Monoclinic Cu3Al2NiO6 from first principles

Cu3Al2NiO6 was built from AgGaO2 (R-3m) by replacing Ga by Ni, then replacing Ag by Cu, then replacing 66.7% of the Ni by Al in an ordered pattern.

The geometry is from r2SCAN (500 eV cutoff) under symmetry constraints. Values from the hybrid HSE06 and PBEsol follow a separate relaxation.

Computing times, on virtual CPUs of a shared AMD EPYC server
Method | k-points | One run
r2SCAN | 7×7×5 | 3.7 min on 1 CPU
PBEsol | 7×7×5 | 88 s on 1 CPU
HSE06 | 7×7×5 | 2 min on 8 CPUs
PBEsol+DMFT (w2dynamics) | 8×8×6 | not given
One run is the wall time to compute the 12-atom cell from scratch, at fixed geometry with those k-points, plus any analysis of its bands, orbitals and charges, which differs between methods. DMFT's k-points and times are for primitive cells, which can have fewer atoms, and one run covers its bands and all the iterations of its loop.

r2SCAN tends to overstate a metal's moments. HSE06 tends to make a metal's bands too wide and its moments too large, so a GGA is often nearer to measurement. The density of states is a broadened average over interpolated bands, and can be 20% or more from the value at the Fermi level itself. Bulk Cu3Al2NiO6 was computed with parallel spins. At its relaxed geometry under PBEsol, the lower of two antiparallel starts ends about 30 meV per magnetic atom higher, and no other order was tried. That test may not hold for r2SCAN, which finds much larger moments.

{"space_group": "C2/m (No. 12)", "abc_angstrom": [4.984, 8.648, 5.869], "angles": [90, 106.62, 90], "sites": [["O", "4i", 0.0919, 0, 0.3239], ["O", "8j", 0.1155, 0.3254, 0.3239], ["Al", "4h", 0, 0.1668, 0.5], ["Ni", "2d", 0, 0.5, 0.5], ["Cu", "2a", 0, 0, 0], ["Cu", "4g", 0, 0.3243, 0]]}

Property | r2SCAN | HSE06 | PBEsol
Formation energy (eV/atom) | −1.843 | −1.786 | −1.649
Spin moment per atom (μB) | 0.08 | 0.08 | 0.08
Volume per atom (Å³) | 10.10 | 10.29 | 9.98
Bulk modulus (GPa) | n/a | n/a | 180
Density of states within 0.4 eV of E_F (states/eV per atom) | 0.30 | 0.08 | 0.26

It has no band gap in r2SCAN. It has none in HSE06 either. Dynamical mean-field theory (PBEsol+DMFT in w2dynamics; U = 8.9 eV and J = 0.93 eV on Ni d; a static U of 8 eV on O p) describes the paramagnet at 600 K. Such results depend on U and J, and some true Mott insulators stay metals. The paramagnet is a metal whose quasiparticles are damped, so its mass enhancement is rough. It has a mass enhancement of 1.0 and unscreened d moments of up to 1.8 μB.

At 0 K, r2SCAN finds no imaginary vibration at the zone centre. Its r2SCAN energy of mixing from CuNiO2 and CuAlO2 in the R-3m structure is −4 meV/atom.